Relaxed structures: Cs2CdAsH

Films of Cs2CdAsH with (010) faces were cut to different thicknesses. Each has the bulk's composition, and bare surfaces. Indices refer to the conventional cell of the ordered crystal (P21/m). The in-plane lattice was held at the bulk's, and all atoms relaxed.

The (010) surface of Cs2CdAsH (P21/m), 4.5 Å film, relaxed in HSE06 (VASP):
10
Lattice="10.6033 -0.0097 0 -2.6695 7.355 0 0 0 15.2335" pbc="T T F"
H 6.542 6.794 4.455
Cd 6.548 5.519 5.636
Cs 9.373 2.245 5.8
Cs 3.93 1.925 6.069
As 6.571 3.815 7.346
As 1.363 3.53 7.888
Cs 4.004 5.421 9.164
Cs -1.439 5.1 9.434
Cd 1.386 1.826 9.597
H 1.392 0.551 10.778

The (010) surface of Cs2CdAsH (P21/m), 4.5 Å film, relaxed in PBEsol (GPAW):
10
Lattice="10.2659 0.0001 0 -2.578 7.2412 0 0 0 15.2335" pbc="T T F"
H 6.31 6.649 4.489
Cd 6.329 5.418 5.689
Cs 9.063 2.161 5.811
Cs 3.818 1.853 6.059
As 6.363 3.743 7.401
As 1.325 3.498 7.833
Cs 3.87 5.388 9.175
Cs -1.375 5.08 9.423
Cd 1.359 1.823 9.544
H 1.378 0.593 10.745

The (010) surface of Cs2CdAsH (P21/m), 4.5 Å film, relaxed in r2SCAN (VASP):
10
Lattice="10.4935 0.0087 0 -2.6291 7.3521 0 0 0 15.2335" pbc="T T F"
H 6.481 6.727 4.38
Cd 6.487 5.505 5.603
Cs 9.276 2.188 5.798
Cs 3.913 1.858 6.074
As 6.507 3.85 7.348
As 1.358 3.511 7.885
Cs 3.952 5.503 9.159
Cs -1.412 5.173 9.436
Cd 1.377 1.856 9.631
H 1.383 0.633 10.853

The (010) surface of Cs2CdAsH (P21/m), 6.7 Å film, relaxed in HSE06 (VASP):
15
Lattice="10.6033 -0.0097 0 -2.6695 7.355 0 0 0 17.4671" pbc="T T F"
Cs 3.898 0.915 5.624
Cs 9.189 1.822 6.391
As 2.388 4.016 6.388
H 5.5 6.242 6.518
Cd 5.007 4.475 7.015
H 3.091 0.903 8.734
Cd 2.64 2.815 8.734
As 6.735 3.258 8.734
Cs -0.351 5.275 8.734
Cs 3.296 7.004 8.734
Cd 5.007 4.475 10.452
H 5.5 6.242 10.949
Cs 9.189 1.822 11.076
As 2.388 4.016 11.079
Cs 3.898 0.915 11.843

The (010) surface of Cs2CdAsH (P21/m), 6.7 Å film, relaxed in PBEsol (GPAW):
15
Lattice="10.2659 0.0001 0 -2.578 7.2412 0 0 0 17.4671" pbc="T T F"
Cs 3.874 0.896 5.719
Cs 9.046 1.9 6.42
As 2.193 3.928 6.407
H 5.279 6.108 6.51
Cd 4.786 4.382 7.035
H 3.057 0.916 8.734
Cd 2.51 2.753 8.734
As 6.493 3.185 8.734
Cs -0.391 5.262 8.734
Cs 3.253 6.892 8.734
Cd 4.786 4.382 10.432
Cs 9.046 1.9 11.047
H 5.279 6.108 10.957
As 2.193 3.928 11.06
Cs 3.874 0.896 11.748

The (010) surface of Cs2CdAsH (P21/m), 6.7 Å film, relaxed in r2SCAN (VASP):
15
Lattice="10.4935 0.0087 0 -2.6291 7.3521 0 0 0 17.4671" pbc="T T F"
Cs 3.979 0.89 5.659
Cs 9.253 1.944 6.384
As 2.276 3.978 6.386
H 5.386 6.209 6.466
Cd 4.891 4.462 7.009
H 3.091 0.92 8.734
Cd 2.559 2.796 8.734
As 6.624 3.277 8.734
Cs -0.402 5.342 8.734
Cs 3.331 7.02 8.734
Cd 4.891 4.462 10.458
H 5.386 6.209 11.001
Cs 9.253 1.944 11.083
As 2.276 3.978 11.081
Cs 3.979 0.89 11.808
